TmCr2B (P6222)

The starting structure is that of YPt2B (P6222), with Y replaced by Tm, and Pt replaced by Cr.

Method
VASP relaxed the atoms and the lattice in PBE, with PBE PAW potentials (B, Cr_pv, Tm_3), a 520 eV cutoff, Gaussian smearing of 0.1 eV and 6×6×4 k-points along the computed cell's own vectors. The spins are collinear and spin–orbit coupling is left out, so no moment has an orbital part. An atom's moment is the part within a sphere round it, so the atoms' moments needn't add up to the cell's.

Computing times, on virtual CPUs of a shared server
Method | k-points | Work | Runs | Total CPU time
PBE (VASP) | 6×6×4 | 1 cell of 12 atoms, relaxed | 5 | 2.9 h
A total includes any relaxation, mostly from another method's geometry, and further runs for band edges, spin states, other properties or references, whose cells and meshes can differ.

The atoms moved far, or the cell changed much in shape, as it relaxed. So its bonds may not be those of the starting structure. The 4f electrons of Tm are frozen in the core, as in Tm³⁺, so no computed moment includes theirs. By Hund's rules the free ion has 7 μB, from spin and orbit together, and a crystal's field can lower that. The PBE formation energy is against the pure elements, each relaxed by the same method, and has no fitted corrections. In a test on known compounds, such values lay typically 0.05 eV per atom from measured enthalpies, and over 0.18 in one case of ten.

Structure
The crystal is hexagonal (P6222). Its 12-atom cell in JSON:
{"lattice_angstrom": [[5.4759, 0.0, 0.0], [-2.7379, 4.7422, 0.0], [0.0, 0.0, 6.638]], "species": ["B", "B", "B", "Cr", "Cr", "Cr", "Cr", "Cr", "Cr", "Tm", "Tm", "Tm"], "fractional": [[0.0, 0.5, 0.1667], [0.5, 0.5, 0.8333], [0.5, 0.0, 0.5], [0.2228, 0.1114, 0.6667], [0.1114, 0.8886, 0.3333], [0.8886, 0.7772, 0.0], [0.8886, 0.1114, 0.3333], [0.1114, 0.2228, 0.0], [0.7772, 0.8886, 0.6667], [0.5, 0.5, 0.3333], [0.0, 0.5, 0.6667], [0.5, 0.0, 0.0]]}

Spin moments in μB, without the 4f electrons of Tm, in the same order of atoms:
PBE: 0.00 0.00 0.00 0.00 0.00 0.00 0.00 0.00 0.00 0.00 0.00 0.00

Results
Property | Method and value
Net spin moment of the 12-atom cell, without the 4f electrons of Tm | PBE gives 0.00 μB
Formation energy | PBE gives 0.078 eV/atom
Volume | PBE gives 14.36 Å³ per atom

In PBE the state given has no atom with a moment of 0.1 μB or more, and no gap or one of under 0.1 eV. Its spins started with sizes of 3 μB on Cr. The crystal was first relaxed from a start with parallel spins, and two other patterns of signs were then tried at that geometry. Both ended with much the same moments as the first. An order that wasn't tried may lie lower. The relaxation kept the symmetry of the atoms and their starting spins. Any distortions of under 0.02 Å were then averaged out.

As the formation energy is positive, the crystal is unstable against its elements in this method.